BaPbZrNbO6 (I4/mmm)

BaPbZrNbO6 was built from CaPbSn2O6 (P4/mmm; itself made from PbTiO3 by substitution) by replacing Ca by Ba, then replacing Sn by Nb, then replacing 50% of the Nb by Zr in an ordered pattern.

How was it computed?
We optimised the atoms and lattice with plane-wave PBEsol in Quantum ESPRESSO, keeping the symmetry. For comparison we relaxed it with the machine-learned potential MACE-MPA-0.

Computing times, on virtual CPUs of a shared server
Method | k-points | One run
PBEsol (Quantum ESPRESSO) | 6×6×6 | 4.2 min on 8 CPUs
r2SCAN (VASP) | 6×6×6 | not given
MACE-MPA-0 | n/a | under 1 s on 1 CPU
One run is the wall time to compute the 20-atom cell from scratch, at fixed geometry with those k-points, plus any analysis of its bands, orbitals and charges, which differs between methods.

A machine-learned potential finds that this structure, once disturbed, distorts and gains at least 5 meV per atom. The density of states is a broadened average over interpolated bands, and can be 20% or more from the value at the Fermi level itself.

Where are the atoms?
The crystal is tetragonal (I4/mmm). Its primitive cell in extended XYZ format, in Å:
20
Lattice="0 0 5.816 -5.816 0 0 2.908 -8.2136 2.908" pbc="T T T"
O 1.426 -6.146 4.334
O -1.426 -6.146 7.298
O -1.426 -6.146 4.334
O 1.426 -6.146 7.298
O 0 0 2.908
O -2.908 0 0
O -4.334 -2.067 4.39
O -1.482 -2.067 1.426
O -1.482 -2.067 4.39
O -4.334 -2.067 1.426
O 0 -4.181 2.908
O -2.908 -4.033 5.816
Ba 0 0 0
Ba -2.908 0 2.908
Nb 0 -6.169 2.908
Nb -2.908 -2.045 5.816
Zr -2.908 -6.118 5.816
Zr 0 -2.095 2.908
Pb 0 -4.107 5.816
Pb -2.908 -4.107 2.908

What is known of its stability?
At 0 K, MACE-MPA-0 finds it unstable, with imaginary vibration at the zone centre (down to 62i cm⁻¹).

What does the calculation predict?
Formation energy (eV/atom): PBEsol gives −2.721, MACE-MPA-0 gives −2.721
Volume per atom (Å³): PBEsol gives 13.89, MACE-MPA-0 gives 14.64
Density of states within 0.4 eV of E_F (states/eV per atom): PBEsol gives 0.27

It has no band gap in PBEsol.